SnVPt2Se8 (P2/m)

SnVPt2Se8 was derived from ZrVPt2Se8 (P2/m; itself made from PtSe2 by substitution) by replacing Zr by Sn.

Our DFT code relaxed the cell in r2SCAN+rVV10, with our DFT code's soft PAW datasets, plane waves to 500 eV, Gaussian smearing of 0.1 eV. That geometry also served for the hybrid HSE06 (our DFT code) and GAM (VASP). A copy was also relaxed with rVV10 (our DFT code).

Computing times, on virtual CPUs of a shared AMD EPYC server
Method | k-points | One run
r2SCAN+rVV10 (our DFT code) | 5×8×3 | 2 min on 2 CPUs
r2SCAN+rVV10 (VASP) | 5×8×3 | not given
rVV10 (our DFT code) | 5×8×3 | 1.7 min on 2 CPUs
GAM (VASP) | 5×8×3 | not given
r2SCAN (our DFT code) | 5×8×3 | 83 s on 2 CPUs
HSE06 (our DFT code) | 5×8×3 | 2.6 min on 16 CPUs
PBEsol+DMFT (w2dynamics) | 10×6×4 | not given
One run is the wall time to compute the 12-atom cell from scratch, at fixed geometry with those k-points, plus any analysis of its bands, orbitals and charges, which differs between methods. DMFT's k-points and times are for primitive cells, which can have fewer atoms, and one run covers its bands and all the iterations of its loop.

r2SCAN+rVV10 tends to overstate a metal's moments. HSE06 tends to make a metal's bands too wide and its moments too large, so a GGA is often nearer to measurement. GAM is a nonseparable gradient functional of the Minnesota family, made for molecules, including those with transition metals. The density of states is a broadened average over interpolated bands, and can be 20% or more from the value at the Fermi level itself. Bulk SnVPt2Se8 was computed with parallel spins. At its relaxed geometry under rVV10, the lower of two antiparallel starts ends within 15 meV per magnetic atom, so the true order is left open.

The crystal is monoclinic, P2/m (No. 10), with a = 6.478 Å, b = 3.705 Å, c = 11.160 Å, β = 90.2°. Its sites are V 1c (0, 0, 1/2); Se 2n (0.170, 1/2, 0.6200), 2n (0.150, 1/2, 0.1262), 2m (0.336, 0, 0.3792), 2m (0.689, 0, 0.1346); Sn 1e (1/2, 1/2, 0); Pt 1a (0, 0, 0), 1h (1/2, 1/2, 1/2).

Formation energy (eV/atom): r2SCAN+rVV10 gives −0.502, rVV10 gives −0.368
Spin moment per atom (μB): r2SCAN+rVV10 gives 0.11, HSE06 gives 0.11, rVV10 gives 0.11, GAM gives 0.10
Volume per atom (Å³): r2SCAN+rVV10 gives 22.32, rVV10 gives 23.13
Density of states within 0.4 eV of E_F (states/eV per atom): r2SCAN+rVV10 gives 0.29, HSE06 gives 0.21, rVV10 gives 0.39, GAM gives 0.38

It has no band gap in r2SCAN+rVV10, and the states at the Fermi level are mainly Se p and V d. It has none in HSE06 either. Dynamical mean-field theory (PBEsol+DMFT in w2dynamics; U = 4.9 eV and J = 0.64 eV on V d; a static U of 3 eV on Se p) describes the paramagnet at 600 K. Such results depend on U and J, and some true Mott insulators stay metals. The paramagnet is a metal whose quasiparticles are damped, so its mass enhancement is rough. It has a mass enhancement of 2.5 and unscreened d moments of up to 1.5 μB.